Relaxed structures: NbPd3Zn2

In NbPd3Zn2, every Nb atom was replaced by Ti, Mo or Hf. Each began in the structure of NbPd3Zn2, and the atoms and the lattice relaxed within its symmetry.

NbPd3Zn2 (P4/mmm), relaxed in GAM (VASP):
{"group": "P4/mmm", "cell": {"a": 2.911, "c": 10.956}, "sites": [["Nb", "1a", 0, 0, 0], ["Pd", "1d", 0.5, 0.5, 0.5], ["Pd", "2h", 0.5, 0.5, 0.1834], ["Zn", "2g", 0, 0, 0.3413]]}

NbPd3Zn2 (P4/mmm), relaxed in r2SCAN+D3(BJ) (our DFT code):
{"group": "P4/mmm", "cell": {"a": 2.838, "c": 10.702}, "sites": [["Nb", "1a", 0, 0, 0], ["Pd", "1d", 0.5, 0.5, 0.5], ["Pd", "2h", 0.5, 0.5, 0.1865], ["Zn", "2g", 0, 0, 0.3431]]}

TiPd3Zn2 (P4/mmm), spin-polarized, relaxed in GAM (VASP):
{"group": "P4/mmm", "cell": {"a": 2.931, "c": 10.694}, "sites": [["Pd", "1d", 0.5, 0.5, 0.5], ["Pd", "2h", 0.5, 0.5, 0.1765], ["Ti", "1a", 0, 0, 0], ["Zn", "2g", 0, 0, 0.3387]]}

TiPd3Zn2 (P4/mmm), spin-polarized, relaxed in r2SCAN+D3(BJ) (our DFT code):
{"group": "P4/mmm", "cell": {"a": 2.858, "c": 10.393}, "sites": [["Pd", "1d", 0.5, 0.5, 0.5], ["Pd", "2h", 0.5, 0.5, 0.1789], ["Ti", "1a", 0, 0, 0], ["Zn", "2g", 0, 0, 0.3401]]}

MoPd3Zn2 (P4/mmm), relaxed in PBEsol (our DFT code):
{"group": "P4/mmm", "cell": {"a": 2.778, "c": 10.894}, "sites": [["Mo", "1a", 0, 0, 0], ["Pd", "1d", 0.5, 0.5, 0.5], ["Pd", "2h", 0.5, 0.5, 0.1775], ["Zn", "2g", 0, 0, 0.3397]]}

MoPd3Zn2 (P4/mmm), relaxed in GAM (VASP):
{"group": "P4/mmm", "cell": {"a": 2.853, "c": 11.09}, "sites": [["Mo", "1a", 0, 0, 0], ["Pd", "1d", 0.5, 0.5, 0.5], ["Pd", "2h", 0.5, 0.5, 0.1776], ["Zn", "2g", 0, 0, 0.3385]]}

MoPd3Zn2 (P4/mmm), relaxed in r2SCAN+D3(BJ) (our DFT code):
{"group": "P4/mmm", "cell": {"a": 2.783, "c": 10.844}, "sites": [["Mo", "1a", 0, 0, 0], ["Pd", "1d", 0.5, 0.5, 0.5], ["Pd", "2h", 0.5, 0.5, 0.1799], ["Zn", "2g", 0, 0, 0.3403]]}

HfPd3Zn2 (P4/mmm), relaxed in PBEsol (our DFT code):
{"group": "P4/mmm", "cell": {"a": 3.282, "c": 8.487}, "sites": [["Hf", "1a", 0, 0, 0], ["Pd", "1d", 0.5, 0.5, 0.5], ["Pd", "2h", 0.5, 0.5, 0.1758], ["Zn", "2g", 0, 0, 0.3453]]}

HfPd3Zn2 (P4/mmm), relaxed in GAM (VASP):
{"group": "P4/mmm", "cell": {"a": 3.282, "c": 9.124}, "sites": [["Hf", "1a", 0, 0, 0], ["Pd", "1d", 0.5, 0.5, 0.5], ["Pd", "2h", 0.5, 0.5, 0.1777], ["Zn", "2g", 0, 0, 0.3423]]}

HfPd3Zn2 (P4/mmm), relaxed in r2SCAN+D3(BJ) (our DFT code):
{"group": "P4/mmm", "cell": {"a": 3.275, "c": 8.527}, "sites": [["Hf", "1a", 0, 0, 0], ["Pd", "1d", 0.5, 0.5, 0.5], ["Pd", "2h", 0.5, 0.5, 0.1764], ["Zn", "2g", 0, 0, 0.3457]]}

HfPd3Zn2 (P4/mmm), held on the lattice of NbPd3Zn2, relaxed in r2SCAN (our DFT code):
{"group": "P4/mmm", "cell": {"a": 2.853, "c": 10.781}, "sites": [["Hf", "1a", 0, 0, 0], ["Pd", "1d", 0.5, 0.5, 0.5], ["Pd", "2h", 0.5, 0.5, 0.1885], ["Zn", "2g", 0, 0, 0.3449]]}

HfPd3Zn2 (P4/mmm), held on the lattice of NbPd3Zn2, relaxed in PBEsol (our DFT code):
{"group": "P4/mmm", "cell": {"a": 2.83, "c": 10.766}, "sites": [["Hf", "1a", 0, 0, 0], ["Pd", "1d", 0.5, 0.5, 0.5], ["Pd", "2h", 0.5, 0.5, 0.1879], ["Zn", "2g", 0, 0, 0.3446]]}

HfPd3Zn2 (P4/mmm), held on the lattice of NbPd3Zn2, relaxed in GAM (VASP):
{"group": "P4/mmm", "cell": {"a": 2.911, "c": 10.955}, "sites": [["Hf", "1a", 0, 0, 0], ["Pd", "1d", 0.5, 0.5, 0.5], ["Pd", "2h", 0.5, 0.5, 0.1866], ["Zn", "2g", 0, 0, 0.3439]]}

HfPd3Zn2 (P4/mmm), held on the lattice of NbPd3Zn2, relaxed in r2SCAN+D3(BJ) (our DFT code):
{"group": "P4/mmm", "cell": {"a": 2.838, "c": 10.702}, "sites": [["Hf", "1a", 0, 0, 0], ["Pd", "1d", 0.5, 0.5, 0.5], ["Pd", "2h", 0.5, 0.5, 0.1891], ["Zn", "2g", 0, 0, 0.3451]]}
